Relaxed structures: Cd2Hg2Se3Te

In Cd2Hg2Se3Te, every Cd atom was replaced by Mg or Pb. Each began in the structure of Cd2Hg2Se3Te, and the atoms and the lattice relaxed within its symmetry.

Cd2Hg2Se3Te (R3m), relaxed in SOGGA (VASP):
{"group": "R3m", "cell": {"a": 4.381, "c": 42.841}, "sites": [["Cd", "3a", 0, 0, 0.5015], ["Cd", "3a", 0, 0, 0.9961], ["Hg", "3a", 0, 0, 0.2488], ["Hg", "3a", 0, 0, 0.7535], ["Se", "3a", 0, 0, 0.1868], ["Se", "3a", 0, 0, 0.44], ["Se", "3a", 0, 0, 0.935], ["Te", "3a", 0, 0, 0.6882]]}

Cd2Hg2Se3Te (R3m), relaxed in PBEsol+D3 (SIESTA):
{"group": "R3m", "cell": {"a": 4.337, "c": 42.109}, "sites": [["Cd", "3a", 0, 0, 0.0045], ["Cd", "3a", 0, 0, 0.4983], ["Hg", "3a", 0, 0, 0.2454], ["Hg", "3a", 0, 0, 0.7508], ["Se", "3a", 0, 0, 0.0659], ["Se", "3a", 0, 0, 0.5602], ["Se", "3a", 0, 0, 0.8134], ["Te", "3a", 0, 0, 0.3115]]}

Mg2Hg2Se3Te (R3m), relaxed in r2SCAN (our DFT code):
{"group": "R3m", "cell": {"a": 4.388, "c": 42.539}, "sites": [["Hg", "3a", 0, 0, 0.2464], ["Hg", "3a", 0, 0, 0.752], ["Mg", "3a", 0, 0, 0.0036], ["Mg", "3a", 0, 0, 0.4978], ["Se", "3a", 0, 0, 0.0641], ["Se", "3a", 0, 0, 0.5584], ["Se", "3a", 0, 0, 0.8149], ["Te", "3a", 0, 0, 0.3127]]}

Mg2Hg2Se3Te (R3m), relaxed in SOGGA (VASP):
{"group": "R3m", "cell": {"a": 4.354, "c": 42.164}, "sites": [["Hg", "3a", 0, 0, 0.248], ["Hg", "3a", 0, 0, 0.754], ["Mg", "3a", 0, 0, 0.5023], ["Mg", "3a", 0, 0, 0.9961], ["Se", "3a", 0, 0, 0.1851], ["Se", "3a", 0, 0, 0.4413], ["Se", "3a", 0, 0, 0.9353], ["Te", "3a", 0, 0, 0.6878]]}

Pb2Hg2Se3Te (R3m), unstable to distortion according to a learned potential, relaxed in PBEsol (our DFT code):
{"group": "R3m", "cell": {"a": 4.377, "c": 50.083}, "sites": [["Hg", "3a", 0, 0, 0.2469], ["Hg", "3a", 0, 0, 0.7515], ["Pb", "3a", 0, 0, 0.0049], ["Pb", "3a", 0, 0, 0.5005], ["Se", "3a", 0, 0, 0.0695], ["Se", "3a", 0, 0, 0.5649], ["Se", "3a", 0, 0, 0.8067], ["Te", "3a", 0, 0, 0.3051]]}

Pb2Hg2Se3Te (R3m), unstable to distortion according to a learned potential, relaxed in SOGGA (VASP):
{"group": "R3m", "cell": {"a": 4.358, "c": 49.997}, "sites": [["Hg", "3a", 0, 0, 0.2471], ["Hg", "3a", 0, 0, 0.7516], ["Pb", "3a", 0, 0, 0.005], ["Pb", "3a", 0, 0, 0.5005], ["Se", "3a", 0, 0, 0.0694], ["Se", "3a", 0, 0, 0.5648], ["Se", "3a", 0, 0, 0.8066], ["Te", "3a", 0, 0, 0.305]]}

Pb2Hg2Se3Te (R3m), unstable to distortion according to a learned potential, relaxed in PBEsol+D3 (SIESTA):
{"group": "R3m", "cell": {"a": 4.379, "c": 48.558}, "sites": [["Hg", "3a", 0, 0, 0.2456], ["Hg", "3a", 0, 0, 0.7505], ["Pb", "3a", 0, 0, 0.0057], ["Pb", "3a", 0, 0, 0.5013], ["Se", "3a", 0, 0, 0.0703], ["Se", "3a", 0, 0, 0.5656], ["Se", "3a", 0, 0, 0.8064], ["Te", "3a", 0, 0, 0.3046]]}

Mg2Hg2Se3Te (R3m), held on the lattice of Cd2Hg2Se3Te, relaxed in r2SCAN (our DFT code):
{"group": "R3m", "cell": {"a": 4.434, "c": 43.294}, "sites": [["Hg", "3a", 0, 0, 0.248], ["Hg", "3a", 0, 0, 0.7534], ["Mg", "3a", 0, 0, 0.5019], ["Mg", "3a", 0, 0, 0.9964], ["Se", "3a", 0, 0, 0.1855], ["Se", "3a", 0, 0, 0.4416], ["Se", "3a", 0, 0, 0.9361], ["Te", "3a", 0, 0, 0.6874]]}

Mg2Hg2Se3Te (R3m), held on the lattice of Cd2Hg2Se3Te, relaxed in PBEsol (our DFT code):
{"group": "R3m", "cell": {"a": 4.393, "c": 42.95}, "sites": [["Hg", "3a", 0, 0, 0.248], ["Hg", "3a", 0, 0, 0.7536], ["Mg", "3a", 0, 0, 0.5019], ["Mg", "3a", 0, 0, 0.9962], ["Se", "3a", 0, 0, 0.1856], ["Se", "3a", 0, 0, 0.4413], ["Se", "3a", 0, 0, 0.9356], ["Te", "3a", 0, 0, 0.6878]]}

Mg2Hg2Se3Te (R3m), held on the lattice of Cd2Hg2Se3Te, relaxed in SOGGA (VASP):
{"group": "R3m", "cell": {"a": 4.381, "c": 42.843}, "sites": [["Hg", "3a", 0, 0, 0.2463], ["Hg", "3a", 0, 0, 0.752], ["Mg", "3a", 0, 0, 0.0039], ["Mg", "3a", 0, 0, 0.4981], ["Se", "3a", 0, 0, 0.0645], ["Se", "3a", 0, 0, 0.5587], ["Se", "3a", 0, 0, 0.8144], ["Te", "3a", 0, 0, 0.312]]}
